Computed properties of NaPSSe (R3m)

NaPSSe was modelled from NaSbSSe (R3m; itself made from PbSe by substitution) by replacing Sb by P.

Structure relaxed by PBE in the program VASP. Also run on that structure: the hybrid HSE06@PBE (GPAW) and r2SCAN+SOC (VASP).

Computing times, on virtual CPUs of a shared server
Method | k-points | One run
PBE (VASP) | 8×8×8 | not given
r2SCAN+SOC (VASP) | 8×8×8 | not given
HSE06@PBE (GPAW) | 4×4×4 | 1.7 min on 2 CPUs
One run is the wall time to compute the 4-atom cell from scratch, at fixed geometry with those k-points, plus any analysis of its bands, orbitals and charges, which differs between methods.

A machine-learned potential finds that this structure, once disturbed, distorts and gains at least 122 meV per atom. The HSE06@PBE k-mesh misses a band edge, which was reached by a step of 0.35 eV along the PBE bands. The formation energy's elemental references include orthorhombic P and the S8 molecule.

The crystal is trigonal (R3m). Its primitive cell in POSCAR format:
NaPSSe
1.0
1.8624 3.2257 0
3.7248 0 0
0 2.1505 -6.8091
Na S Se P
1 1 1 1
Direct
0.9885 0.0057 0.0172
0.4717 0.7642 0.2925
0.5316 0.2342 0.7026
0.0082 0.4959 0.4877

Na has 3 S at 2.85 and 3 Se at 3.04 Å; P has 3 S at 2.53 and 3 Se at 2.60 Å.

Property | Method and value
Band gap (eV) | PBE gives 0.64, HSE06@PBE gives 1.24, r2SCAN+SOC gives 0.82
Formation energy (eV/atom) | PBE gives −0.369
Volume per atom (Å³) | PBE gives 20.45
Harmonic-mean electron mass (m_e) | PBE gives 0.183
Mean electronic permittivity | PBE gives 14.41

In PBE the gap is indirect; the valence edge is mainly S p, Se p and P s; the conduction edge is mainly P p. The machine-learned potential PET-OMAD-S+D3(BJ) disagrees on the formation energy, giving −0.521 eV/atom.

At 0 K, PBE finds it unstable, with imaginary vibration at the zone centre (down to 102i cm⁻¹).